NaLiCrO4 (I-4)

The starting structure is a calculated one from the Alexandria database (agm005050397).

VASP relaxed the cell in HSE06, with PBE PAW potentials (Li_sv, O, Na_pv, Cr_pv), a 520 eV cutoff, Gaussian smearing of 0.02 eV, 25% exact exchange screened at 0.2 1/Å, and energies, forces and stresses corrected to twice the k-points along each axis by r2SCAN's change. That geometry also served for G0W0@HSE06 (VASP). A copy was also relaxed with r2SCAN (VASP).

Computing times, on virtual CPUs of a shared Intel Xeon server
Method | k-points | One run
HSE06 (VASP) | 3×3×3 | 5.8 min on 2 CPUs
r2SCAN (VASP) | 7×7×7 | 3.1 min on 1 CPU
LAK (VASP) | 7×7×7 | 5 min on 1 CPU
HLE17 (VASP) | 7×7×7 | 22 min on 1 CPU
DD-RSH-CAM (VASP) | 4×4×4 | 7.2 min on 12 CPUs
G0W0@HSE06 (VASP) | 4×4×4 | 49 min on 16 CPUs
evGW0@r2SCAN (VASP) | 4×4×4 | 39 min on 16 CPUs
RPA@r2SCAN (VASP) | n/a | 34 min on 16 CPUs
G0W0+BSE (VASP) | 5×5×5 | 7 min on 16 CPUs
One run is the wall time to compute the 7-atom cell from scratch, at fixed geometry with those k-points, plus any analysis of its bands, orbitals and charges, which differs between methods. One run of DD-RSH-CAM (VASP) leaves out the run for its permittivity. Semilocal runs correct the energies, forces and stresses of HSE06 (VASP) for a coarse k-mesh, and a single run's time leaves them out. The time of a method with +BSE in its name includes its semilocal bands and screening, but not the run whose gap it borrows. The RPA's time for a cell covers about twenty starts of its program, on the primitive cell and several k-meshes, which count as one run.

The G0W0@HSE06 gap is rough, as its basis and k-mesh aren't fully converged. The properties listed below are for a state with no moment on Cr. The HSE06 k-mesh is coarse, which can put its gap about 0.05 eV off.

The crystal is tetragonal (I-4). Its primitive cell in POSCAR format:
NaLiCrO4
1.0
-2.5806 2.5806 3.9507
2.5806 -2.5806 3.9507
2.5806 2.5806 -3.9507
Li O Na Cr
1 4 1 1
Direct
0.5 0.5 0
0.2195 0.6574 0.1397
0.3426 0.4823 0.5621
0.5177 0.0798 0.8603
0.9202 0.7805 0.4379
0 0 0
0.25 0.75 0.5

Property | HSE06 | G0W0@HSE06 | r2SCAN
Band gap (eV) | 4.64 | 6.74 | 3.15
Formation energy (eV/atom) | −1.821 | n/a | −2.031
Volume per atom (Å³) | 15.03 | n/a | 14.79
Harmonic-mean electron mass (m_e) | n/a | n/a | 7.652

In HSE06 the gap is indirect. The self-consistent evGW0@r2SCAN in the program VASP gives a band gap of 6.97 eV. LAK in the program VASP disagrees on the harmonic-mean electron mass, giving 3.657 m_e. PBEsol in the program VASP disagrees on the harmonic-mean electron mass, giving 5.706 m_e. Excitons were added by the Bethe-Salpeter equation (G0W0+BSE, in VASP), on PBEsol bands moved rigidly to the gap of G0W0@HSE06. In tests, such excitons' binding energies lay up to 35% above those of published calculations. The ions are held still. In a polar crystal their screening weakens the real binding, at times severalfold if it is well under 1 eV. The equation's k-mesh and limited bands can put its refractive index 5% off, or 10% near the absorption edge. Too narrow a borrowed gap puts the excitons too low by as much, and an index too high. In G0W0+BSE, the lowest direct exciton's binding energy is 3.64 eV, the lowest bright exciton's energy is 3.73 eV and the mean refractive index at 589 nm is 1.64. The binding energy counts from the smallest direct gap, and that exciton is dark or weak.

At 0 K, the machine-learned potential PET-OMat-S finds no imaginary vibration in a supercell of 56 atoms. The RPA's numerical error is about 5 meV per atom in a crystal with a clear gap and 15 in one without, or at times three times that, so it doesn't resolve smaller differences. Its formation energies count from magnetic elements whose own energies can be 0.1 to 0.2 eV per atom off. In RPA@r2SCAN (VASP), at the HSE06 geometry, this crystal's formation energy from the elements is −1.984 eV/atom.